Relaxed structures: CdGeAs2

One point defect at a time was put into CdGeAs2: Cd vacancy; Ge-on-Cd antisite; As-on-Cd antisite. The perfect cell has 32 atoms. Its lattice was held, and the atoms relaxed.

A neutral Ge-on-Cd antisite in CdGeAs2 (I-42d), 32-atom cell, relaxed in r2SCAN (VASP):
{"group": "I-4", "cell": {"a": 8.463, "c": 22.611}, "sites": [["As", "8g", 0.0119, 0.2445, 0.6909], ["As", "8g", 0.0128, 0.7339, 0.9395], ["As", "8g", 0.0149, 0.2364, 0.1868], ["As", "8g", 0.015, 0.7408, 0.4348], ["Cd", "2a", 0, 0, 0], ["Cd", "2b", 0, 0, 0.5], ["Cd", "2c", 0, 0.5, 0.25], ["Cd", "8g", 0.2459, 0.2501, 0.8749], ["Ge", "2d", 0, 0.5, 0.75], ["Ge", "4e", 0, 0, 0.2478], ["Ge", "4f", 0, 0.5, 0.0036], ["Ge", "8g", 0.2435, 0.7483, 0.8748]]}

A neutral Ge-on-Cd antisite in CdGeAs2 (I-42d), 32-atom cell, relaxed in PBEsol (VASP):
{"group": "I-4", "cell": {"a": 8.418, "c": 22.643}, "sites": [["As", "8g", 0.0102, 0.2444, 0.6906], ["As", "8g", 0.0114, 0.7352, 0.9397], ["As", "8g", 0.0128, 0.7422, 0.4349], ["As", "8g", 0.013, 0.2383, 0.1868], ["Cd", "2a", 0, 0, 0], ["Cd", "2b", 0, 0, 0.5], ["Cd", "2c", 0, 0.5, 0.25], ["Cd", "8g", 0.2453, 0.2502, 0.8749], ["Ge", "2d", 0, 0.5, 0.75], ["Ge", "4e", 0, 0, 0.2476], ["Ge", "4f", 0, 0.5, 0.0037], ["Ge", "8g", 0.2439, 0.7484, 0.8748]]}

A neutral As-on-Cd antisite in CdGeAs2 (I-42d), 32-atom cell, relaxed in r2SCAN (VASP):
{"group": "I-4", "cell": {"a": 8.463, "c": 22.611}, "sites": [["As", "2d", 0, 0.5, 0.75], ["As", "8g", 0.0142, 0.2364, 0.1869], ["As", "8g", 0.0143, 0.7344, 0.9385], ["As", "8g", 0.0144, 0.739, 0.4359], ["As", "8g", 0.0147, 0.2364, 0.6897], ["Cd", "2a", 0, 0, 0], ["Cd", "2b", 0, 0, 0.5], ["Cd", "2c", 0, 0.5, 0.25], ["Cd", "8g", 0.2469, 0.2514, 0.8747], ["Ge", "4e", 0, 0, 0.2483], ["Ge", "4f", 0, 0.5, 0.002], ["Ge", "8g", 0.2473, 0.7498, 0.8749]]}

A neutral As-on-Cd antisite in CdGeAs2 (I-42d), 32-atom cell, relaxed in PBEsol (VASP):
{"group": "I-4", "cell": {"a": 8.418, "c": 22.643}, "sites": [["As", "2d", 0, 0.5, 0.75], ["As", "8g", 0.0124, 0.2383, 0.1869], ["As", "8g", 0.0126, 0.2373, 0.6893], ["As", "8g", 0.013, 0.7408, 0.4359], ["As", "8g", 0.0131, 0.736, 0.9386], ["Cd", "2a", 0, 0, 0], ["Cd", "2b", 0, 0, 0.5], ["Cd", "2c", 0, 0.5, 0.25], ["Cd", "8g", 0.2466, 0.2508, 0.8751], ["Ge", "4e", 0, 0, 0.2482], ["Ge", "4f", 0, 0.5, 0.0022], ["Ge", "8g", 0.2474, 0.75, 0.8749]]}
